Relaxed structures: Li4RhH4

In Li4RhH4, one H atom in 16 was replaced by N, O or F. All runs used one cell of 36 atoms, in which the atoms and the lattice relaxed.

Li4RhH4 (I4/m), relaxed in PBEsol (Quantum ESPRESSO):
{"group": "I4/m", "cell": {"a": 6.231, "c": 4.025}, "sites": [["H", "8h", 0.0666, 0.265, 0], ["Li", "8h", 0.113, 0.2812, 0.5], ["Rh", "2a", 0, 0, 0]]}

N substituting for H in Li4RhH4 (I4/m), 1 in 16, relaxed in PBEsol (Quantum ESPRESSO):
36
Lattice="-0.0147 6.2087 4.0136 0.0147 -6.2087 4.0136 6.3043 -0.0149 -4.0136" pbc="T T T"
Li 5.601 -1.769 -2
Li 4.57 0.713 -2.026
Li 5.008 -3.813 0
H 5.868 -1.588 0
Li 3.861 -1.35 0
H 1.655 -0.488 0
H 4.672 0.428 0
Li 2.319 1.341 0
Li 4.904 2.419 0
H 5.823 4.423 0
Rh 6.262 6.088 0
H 1.553 -2.666 1.913
Li 0.718 1.814 1.913
H 2.779 -4.752 1.966
H 4.813 -3.525 2.034
Rh 3.188 -3.099 1.964
Li 5.601 -1.769 2
H 3.59 -1.459 1.999
Li 1.751 -0.726 2.022
Li 4.57 0.713 2.026
H 2.764 1.457 2.047
H 4.798 2.683 1.98
Rh 3.173 3.11 2.05
H 3.575 4.75 2.015
H 1.539 3.543 2.1
N 0.489 -4.386 4.014
Li 1.242 -2.648 4.014
Li 3.839 -1.418 4.014
H 1.64 -0.401 4.014
Rh 0.004 0.042 4.014
H 4.634 0.321 4.014
Li 2.421 1.38 4.014
H 0.42 1.686 4.014
Li 1.352 3.798 4.014
Li 1.751 -0.726 6.005
Li 0.718 1.814 6.114

O substituting for H in Li4RhH4 (I4/m), 1 in 16, relaxed in PBEsol (Quantum ESPRESSO):
36
Lattice="0.0257 6.2875 3.9974 -0.0257 -6.2875 3.9974 6.2337 0.0258 -3.9974" pbc="T T T"
Li 5.515 -1.73 -2.001
Li 4.467 0.717 -2
Li 4.959 -3.841 0
H 5.812 -1.581 0
Li 3.819 -1.34 0
H 1.644 -0.468 0
H 4.608 0.434 0
Li 2.279 1.411 0
Li 4.844 2.406 0
H 5.824 4.628 0
Rh 6.228 6.223 0
H 1.511 -2.697 1.924
Li 0.678 1.828 1.867
H 2.702 -4.765 1.991
H 4.786 -3.551 2.029
Rh 3.15 -3.125 1.956
Li 5.515 -1.73 2.001
H 3.542 -1.472 1.979
Li 1.733 -0.741 2.019
Li 4.467 0.717 2
H 2.728 1.523 2.007
H 4.811 2.736 1.968
Rh 3.176 3.163 2.041
H 3.568 4.815 2.019
H 1.536 3.59 2.074
O 0.484 -4.337 3.997
Li 1.251 -2.641 3.997
Li 3.755 -1.403 3.997
H 1.664 -0.4 3.997
Rh 0.016 0.016 3.997
H 4.557 0.356 3.997
Li 2.395 1.402 3.997
H 0.412 1.665 3.997
Li 1.384 3.857 3.997
Li 1.733 -0.741 5.975
Li 0.678 1.828 6.127

F substituting for H in Li4RhH4 (I4/m), 1 in 16, relaxed in PBEsol (Quantum ESPRESSO):
36
Lattice="0.1482 6.5141 3.9869 -0.1482 -6.5141 3.9869 6.1743 0.1471 -3.9869" pbc="T T T"
Li 5.405 -1.754 -1.995
Li 4.471 0.83 -1.992
Li 4.794 -3.962 0
H 5.73 -1.439 0
Li 3.735 -1.282 0
H 1.584 -0.445 0
H 4.561 0.583 0
Li 2.333 1.59 0
Li 4.897 2.662 0
H 5.834 4.691 0
Rh 6.191 6.35 0
Rh 3.057 -3.191 1.928
H 1.433 -2.766 1.911
H 3.441 -1.546 1.938
Li 1.627 -0.757 1.937
Li 0.709 1.924 1.888
H 2.585 -4.819 2.012
H 4.694 -3.629 1.98
Li 5.405 -1.754 1.995
Li 4.471 0.83 1.992
H 2.734 1.695 1.975
H 4.842 2.885 2.006
H 3.589 4.968 2.049
Rh 3.206 3.323 2.059
H 1.582 3.748 2.076
F 0.461 -4.038 3.987
Li 1.337 -2.46 3.987
Li 3.719 -1.382 3.987
H 1.665 -0.406 3.987
Rh 0.022 0.02 3.987
H 4.444 0.446 3.987
Li 2.447 1.431 3.987
H 0.461 1.659 3.987
Li 1.484 3.99 3.987
Li 1.627 -0.757 6.036
Li 0.709 1.924 6.085
